Ca2AuSn (P4/mmm)

This crystal was modelled from Ca2PtSn (P4/mmm) by replacing Pt by Au.

How was it computed?
Structure relaxed by r2SCAN in our DFT code. Relaxed separately: PBEsol (our DFT code).

Computing times, on virtual CPUs of a shared AMD EPYC server
Method | k-points | One run
r2SCAN (our DFT code) | 10×10×4 | 34 s on 1 CPU
PBEsol (our DFT code) | 10×10×4 | 20 s on 1 CPU
r2SCAN+SOC (our DFT code) | 10×10×4 | 73 s on 1 CPU
OFR2 (VASP) | 10×10×4 | not given
HSE06 (our DFT code) | 8×8×3 | 36 s on 2 CPUs
HISS (our DFT code) | 8×8×3 | 36 s on 2 CPUs
One run is the wall time to compute the 4-atom cell from scratch, at fixed geometry with those k-points, plus any analysis of its bands, orbitals and charges, which differs between methods.

The plasma energy is the unscreened one, from the bands' slopes on the Fermi surface, which was sampled on a fine grid of its own, and not on the k-mesh. It is not the plasmon's energy, which is shifted by transitions between bands. Among metals that have been measured, Drude fits to optical data mostly come within 10% of such values for simple and noble metals. They are up to about 40% lower for transition metals and their compounds, and lower still for strongly correlated ones. The mean over directions is a root mean square, and can be far from the value in any one direction: here the values in the basal plane and along c differ by a factor of up to 1.9. Spin-orbit coupling can matter with Au: in tests on metals with 5d elements, it lowered the plasma energy by 5% typically and 17% at most. The product ρλ of resistivity and mean free path follows from the Fermi surface alone, which was sampled on a fine grid of its own, and not on the k-mesh. It assumes one mean free path λ for all electrons, and gives neither ρ nor λ by itself. The smaller it is, the less resistivity a thin film's or wire's surfaces add. As a guide to real films it is rough: among metals that have been measured, fits to resistivity against thickness match it for some, and are larger for most, at times tenfold. The mean over directions is a harmonic one, and can be far from the value in any one direction: here the values in the basal plane and along c differ by a factor of up to 3.8. Spin-orbit coupling can matter with Au: in tests on W and Pt, it raised ρλ by 10 to 25%.

What does the calculation predict?
Property | Method and value
Formation energy (eV/atom) | r2SCAN gives −0.772, PBEsol gives −0.736
Volume per atom (Å³) | r2SCAN gives 25.74, PBEsol gives 24.94
Drude plasma energy (mean over directions), in eV | r2SCAN gives 5.71, PBEsol gives 5.67
Resistivity times mean free path, ρλ (mean over directions), in 10⁻¹⁶ Ω m² | r2SCAN gives 14.2, PBEsol gives 13.9

It has no band gap in r2SCAN. It has none in HSE06 or HISS either.

What is known of its stability?
At 0 K, PBEsol finds an imaginary vibration in a supercell of 128 atoms, which may only come from too few k-points, though PBEsol in the program VASP finds no imaginary vibration at the zone centre.

Where are the atoms?
data_Ca2AuSn
_symmetry_space_group_name_H-M 'P4/mmm'
_symmetry_Int_Tables_number 123
_cell_length_a 3.595
_cell_length_b 3.595
_cell_length_c 7.967
_cell_angle_alpha 90
_cell_angle_beta 90
_cell_angle_gamma 90
loop_
_atom_site_label
_atom_site_fract_x
_atom_site_fract_y
_atom_site_fract_z
Ca1 0 0 0.2296
Sn1 0.5 0.5 0.5
Au1 0.5 0.5 0